Relaxed structures: TiIr3O8

In TiIr3O8, one O atom in 16 (next to 3 Ir) was replaced by N, F or Cl. All runs used one cell of 24 atoms, in which the atoms and the lattice relaxed.

TiIr3O8 (R-3), relaxed in r2SCAN (VASP):
{"group": "R-3", "cell": {"a": 6.925, "c": 8.465}, "sites": [["Ir", "9d", 0, 0.5, 0.5], ["O", "6c", 0, 0, 0.1526], ["O", "18f", 0.034, 0.7688, 0.616], ["Ti", "3b", 0, 0, 0.5]]}

TiIr3O8 (R-3), relaxed in PBEsol (VASP):
{"group": "R-3", "cell": {"a": 6.9, "c": 8.408}, "sites": [["Ir", "9d", 0, 0.5, 0.5], ["O", "6c", 0, 0, 0.1534], ["O", "18f", 0.0334, 0.7674, 0.6161], ["Ti", "3b", 0, 0, 0.5]]}

N substituting for O (next to 3 Ir) in TiIr3O8 (R-3), 1 in 16, relaxed in r2SCAN (VASP):
{"group": "R3", "cell": {"a": 6.96, "c": 16.773}, "sites": [["Ir", "9b", 0.0012, 0.5037, 0.7487], ["Ir", "9b", 0.0142, 0.5079, 0.25], ["N", "3a", 0, 0, 0.5775], ["O", "3a", 0, 0, 0.0741], ["O", "3a", 0, 0, 0.4233], ["O", "3a", 0, 0, 0.9119], ["O", "9b", 0.0327, 0.7685, 0.1913], ["O", "9b", 0.0328, 0.7718, 0.6942], ["O", "9b", 0.0941, 0.3913, 0.4746], ["O", "9b", 0.0997, 0.4017, 0.9737], ["Ti", "3a", 0, 0, 0.2509], ["Ti", "3a", 0, 0, 0.765]]}

N substituting for O (next to 3 Ir) in TiIr3O8 (R-3), 1 in 16, relaxed in PBEsol (VASP):
{"group": "R3", "cell": {"a": 6.936, "c": 16.661}, "sites": [["Ir", "9b", 0.0013, 0.5039, 0.7487], ["Ir", "9b", 0.014, 0.5081, 0.2499], ["N", "3a", 0, 0, 0.5774], ["O", "3a", 0, 0, 0.0743], ["O", "3a", 0, 0, 0.4229], ["O", "3a", 0, 0, 0.9113], ["O", "9b", 0.0322, 0.7677, 0.1913], ["O", "9b", 0.0322, 0.771, 0.694], ["O", "9b", 0.0928, 0.3908, 0.4746], ["O", "9b", 0.098, 0.4005, 0.9737], ["Ti", "3a", 0, 0, 0.2519], ["Ti", "3a", 0, 0, 0.7652]]}

F substituting for O (next to 3 Ir) in TiIr3O8 (R-3), 1 in 16, relaxed in r2SCAN (VASP):
{"group": "R3", "cell": {"a": 6.975, "c": 16.868}, "sites": [["F", "3a", 0, 0, 0.5762], ["Ir", "9b", 0.0001, 0.5008, 0.7501], ["Ir", "9b", 0.1702, 0.3443, 0.5832], ["O", "3a", 0, 0, 0.0773], ["O", "3a", 0, 0, 0.4239], ["O", "3a", 0, 0, 0.9261], ["O", "9b", 0.0344, 0.7692, 0.691], ["O", "9b", 0.0359, 0.7673, 0.193], ["O", "9b", 0.1023, 0.4052, 0.474], ["O", "9b", 0.105, 0.4012, 0.9745], ["Ti", "3a", 0, 0, 0.2493], ["Ti", "3a", 0, 0, 0.7495]]}

F substituting for O (next to 3 Ir) in TiIr3O8 (R-3), 1 in 16, relaxed in PBEsol (VASP):
{"group": "R3", "cell": {"a": 6.947, "c": 16.761}, "sites": [["F", "3a", 0, 0, 0.5761], ["Ir", "9b", 0.166, 0.8326, 0.0835], ["Ir", "9b", 0.1702, 0.3444, 0.5832], ["O", "3a", 0, 0, 0.0778], ["O", "3a", 0, 0, 0.4235], ["O", "3a", 0, 0, 0.9269], ["O", "9b", 0.0341, 0.768, 0.6909], ["O", "9b", 0.0351, 0.7657, 0.1929], ["O", "9b", 0.1012, 0.4048, 0.474], ["O", "9b", 0.1039, 0.4008, 0.9746], ["Ti", "3a", 0, 0, 0.249], ["Ti", "3a", 0, 0, 0.7493]]}

Cl substituting for O (next to 3 Ir) in TiIr3O8 (R-3), 1 in 16, relaxed in r2SCAN (VASP):
{"group": "R3", "cell": {"a": 7.13, "c": 16.64}, "sites": [["Cl", "3a", 0, 0, 0.5652], ["Ir", "9b", 0.0065, 0.5024, 0.7506], ["Ir", "9b", 0.1714, 0.8203, 0.5837], ["O", "3a", 0, 0, 0.0796], ["O", "3a", 0, 0, 0.4066], ["O", "3a", 0, 0, 0.927], ["O", "9b", 0.0277, 0.771, 0.1943], ["O", "9b", 0.0351, 0.7628, 0.6934], ["O", "9b", 0.0946, 0.3902, 0.9744], ["O", "9b", 0.105, 0.4069, 0.4729], ["Ti", "3a", 0, 0, 0.2624], ["Ti", "3a", 0, 0, 0.7512]]}

Cl substituting for O (next to 3 Ir) in TiIr3O8 (R-3), 1 in 16, relaxed in PBEsol (VASP):
{"group": "R3", "cell": {"a": 7.1, "c": 16.519}, "sites": [["Cl", "3a", 0, 0, 0.5636], ["Ir", "9b", 0.0065, 0.5027, 0.7508], ["Ir", "9b", 0.1711, 0.8207, 0.5837], ["O", "3a", 0, 0, 0.08], ["O", "3a", 0, 0, 0.4054], ["O", "3a", 0, 0, 0.9269], ["O", "9b", 0.0271, 0.7698, 0.1943], ["O", "9b", 0.0346, 0.7625, 0.6934], ["O", "9b", 0.0936, 0.3899, 0.9746], ["O", "9b", 0.1028, 0.4054, 0.4729], ["Ti", "3a", 0, 0, 0.2632], ["Ti", "3a", 0, 0, 0.7516]]}
